Relaxed structures: HfTaV4N6

Biaxial strain was applied to HfTaV4N6 in the (10-10) plane. Positive strain is tensile. The atoms and the rest of the lattice relaxed, so that the only stress is the imposed one.

HfTaV4N6 (P3m1), unstable to distortion according to a learned potential, relaxed in r2SCAN:
{"group": "P3m1", "cell": {"a": 2.994, "c": 14.635}, "sites": [["Hf", "1a", 0, 0, 0.2594], ["N", "1a", 0, 0, 0.5104], ["N", "1a", 0, 0, 0.9828], ["N", "1b", "1/3", "2/3", 0.1653], ["N", "1b", "1/3", "2/3", 0.6675], ["N", "1c", "2/3", "1/3", 0.3513], ["N", "1c", "2/3", "1/3", 0.8245], ["Ta", "1c", "2/3", "1/3", 0.0735], ["V", "1a", 0, 0, 0.7457], ["V", "1b", "1/3", "2/3", 0.4301], ["V", "1b", "1/3", "2/3", 0.901], ["V", "1c", "2/3", "1/3", 0.5885]]}

HfTaV4N6 (P3m1), unstable to distortion according to a learned potential, relaxed in LDA:
{"group": "P3m1", "cell": {"a": 2.953, "c": 14.432}, "sites": [["Hf", "1a", 0, 0, 0.2597], ["N", "1a", 0, 0, 0.511], ["N", "1a", 0, 0, 0.9812], ["N", "1b", "1/3", "2/3", 0.1645], ["N", "1b", "1/3", "2/3", 0.6675], ["N", "1c", "2/3", "1/3", 0.3534], ["N", "1c", "2/3", "1/3", 0.824], ["Ta", "1c", "2/3", "1/3", 0.0729], ["V", "1a", 0, 0, 0.7451], ["V", "1b", "1/3", "2/3", 0.4304], ["V", "1b", "1/3", "2/3", 0.9012], ["V", "1c", "2/3", "1/3", 0.5891]]}

HfTaV4N6 (P3m1), -0.8% biaxial strain in the (10-10) plane, relaxed in r2SCAN:
{"group": "Cm", "cell": {"a": 5.225, "b": 2.97, "c": 14.513, "beta": 90.24}, "sites": [["Hf", "2a", 0.0013, 0, 0.7407], ["N", "2a", 0.0011, 0, 0.4896], ["N", "2a", 0.1652, 0.5, 0.1755], ["N", "2a", 0.1676, 0.5, 0.6487], ["N", "2a", 0.3338, 0, 0.3326], ["N", "2a", 0.3339, 0, 0.8349], ["N", "2a", 0.4983, 0.5, 0.0173], ["Ta", "2a", 0.1662, 0.5, 0.9267], ["V", "2a", 0.1698, 0.5, 0.4117], ["V", "2a", 0.3321, 0, 0.0988], ["V", "2a", 0.333, 0, 0.5695], ["V", "2a", 0.4977, 0.5, 0.2542]]}

HfTaV4N6 (P3m1), -0.8% biaxial strain in the (10-10) plane, relaxed in LDA:
{"group": "Cm", "cell": {"a": 5.154, "b": 2.929, "c": 14.316, "beta": 90.3}, "sites": [["Hf", "2a", 0.0011, 0, 0.7404], ["N", "2a", 0.0007, 0, 0.489], ["N", "2a", 0.1655, 0.5, 0.176], ["N", "2a", 0.1675, 0.5, 0.6465], ["N", "2a", 0.3336, 0, 0.3326], ["N", "2a", 0.334, 0, 0.8357], ["N", "2a", 0.4989, 0.5, 0.019], ["Ta", "2a", 0.1664, 0.5, 0.9273], ["V", "2a", 0.1687, 0.5, 0.411], ["V", "2a", 0.332, 0, 0.0985], ["V", "2a", 0.3332, 0, 0.5692], ["V", "2a", 0.4984, 0.5, 0.2548]]}

HfTaV4N6 (P3m1), -1.6% biaxial strain in the (10-10) plane, relaxed in r2SCAN:
{"group": "Cm", "cell": {"a": 5.364, "b": 2.946, "c": 14.395, "beta": 90.12}, "sites": [["Hf", "2a", 0.0053, 0, 0.7427], ["N", "2a", 0.0063, 0, 0.4899], ["N", "2a", 0.1644, 0.5, 0.1746], ["N", "2a", 0.1716, 0.5, 0.6501], ["N", "2a", 0.3306, 0, 0.834], ["N", "2a", 0.3309, 0, 0.3328], ["N", "2a", 0.4864, 0.5, 0.0146], ["Ta", "2a", 0.1566, 0.5, 0.924], ["V", "2a", 0.1884, 0.5, 0.4194], ["V", "2a", 0.327, 0, 0.5623], ["V", "2a", 0.3447, 0, 0.1067], ["V", "2a", 0.4879, 0.5, 0.2491]]}

HfTaV4N6 (P3m1), -1.6% biaxial strain in the (10-10) plane, relaxed in LDA:
{"group": "Cm", "cell": {"a": 5.201, "b": 2.906, "c": 14.201, "beta": 90.59}, "sites": [["Hf", "2a", 0.0024, 0, 0.7404], ["N", "2a", 0.0014, 0, 0.4888], ["N", "2a", 0.1646, 0.5, 0.176], ["N", "2a", 0.169, 0.5, 0.6464], ["N", "2a", 0.3333, 0, 0.3326], ["N", "2a", 0.3347, 0, 0.8358], ["N", "2a", 0.4969, 0.5, 0.0191], ["Ta", "2a", 0.1661, 0.5, 0.9275], ["V", "2a", 0.1691, 0.5, 0.4114], ["V", "2a", 0.3296, 0, 0.0987], ["V", "2a", 0.3342, 0, 0.5686], ["V", "2a", 0.4986, 0.5, 0.2547]]}

HfTaV4N6 (P3m1), -2.4% biaxial strain in the (10-10) plane, relaxed in r2SCAN:
{"group": "Cm", "cell": {"a": 5.429, "b": 2.923, "c": 14.278, "beta": 90.26}, "sites": [["Hf", "2a", 0.0065, 0, 0.7425], ["N", "2a", 0.007, 0, 0.4899], ["N", "2a", 0.1642, 0.5, 0.1744], ["N", "2a", 0.1738, 0.5, 0.6502], ["N", "2a", 0.3306, 0, 0.834], ["N", "2a", 0.3307, 0, 0.3328], ["N", "2a", 0.4823, 0.5, 0.0143], ["Ta", "2a", 0.1554, 0.5, 0.924], ["V", "2a", 0.1902, 0.5, 0.4201], ["V", "2a", 0.3268, 0, 0.5615], ["V", "2a", 0.3461, 0, 0.1076], ["V", "2a", 0.4865, 0.5, 0.2487]]}

HfTaV4N6 (P3m1), -2.4% biaxial strain in the (10-10) plane, relaxed in LDA:
{"group": "Cm", "cell": {"a": 5.252, "b": 2.882, "c": 14.086, "beta": 91.02}, "sites": [["Hf", "2a", 0.0036, 0, 0.7404], ["N", "2a", 0.0017, 0, 0.4886], ["N", "2a", 0.1637, 0.5, 0.1762], ["N", "2a", 0.1696, 0.5, 0.6463], ["N", "2a", 0.3333, 0, 0.3326], ["N", "2a", 0.3355, 0, 0.8359], ["N", "2a", 0.4965, 0.5, 0.0194], ["Ta", "2a", 0.1663, 0.5, 0.9276], ["V", "2a", 0.1714, 0.5, 0.4119], ["V", "2a", 0.3293, 0, 0.0993], ["V", "2a", 0.3324, 0, 0.5676], ["V", "2a", 0.4968, 0.5, 0.2541]]}

HfTaV4N6 (P3m1), -2.4% biaxial strain in the (10-10) plane, other dimensions held, relaxed in r2SCAN:
{"group": "Cm", "cell": {"a": 5.186, "b": 2.923, "c": 14.279, "beta": 90.0}, "sites": [["Hf", "2a", 0.0019, 0, 0.7405], ["N", "2a", 0.0014, 0, 0.4893], ["N", "2a", 0.1649, 0.5, 0.1759], ["N", "2a", 0.1694, 0.5, 0.6475], ["N", "2a", 0.3333, 0, 0.3327], ["N", "2a", 0.3341, 0, 0.8351], ["N", "2a", 0.4969, 0.5, 0.0185], ["Ta", "2a", 0.1657, 0.5, 0.927], ["V", "2a", 0.1678, 0.5, 0.4116], ["V", "2a", 0.33, 0, 0.0987], ["V", "2a", 0.3353, 0, 0.569], ["V", "2a", 0.4993, 0.5, 0.2543]]}

HfTaV4N6 (P3m1), -2.4% biaxial strain in the (10-10) plane, other dimensions held, relaxed in LDA:
{"group": "Cm", "cell": {"a": 5.115, "b": 2.882, "c": 14.086, "beta": 90.0}, "sites": [["Hf", "2a", 0.0017, 0, 0.7402], ["N", "2a", 0.0013, 0, 0.4887], ["N", "2a", 0.1651, 0.5, 0.1764], ["N", "2a", 0.1687, 0.5, 0.6457], ["N", "2a", 0.3334, 0, 0.3326], ["N", "2a", 0.334, 0, 0.8357], ["N", "2a", 0.4975, 0.5, 0.0199], ["Ta", "2a", 0.1656, 0.5, 0.9276], ["V", "2a", 0.1682, 0.5, 0.4111], ["V", "2a", 0.3307, 0, 0.0987], ["V", "2a", 0.3349, 0, 0.5686], ["V", "2a", 0.499, 0.5, 0.2548]]}
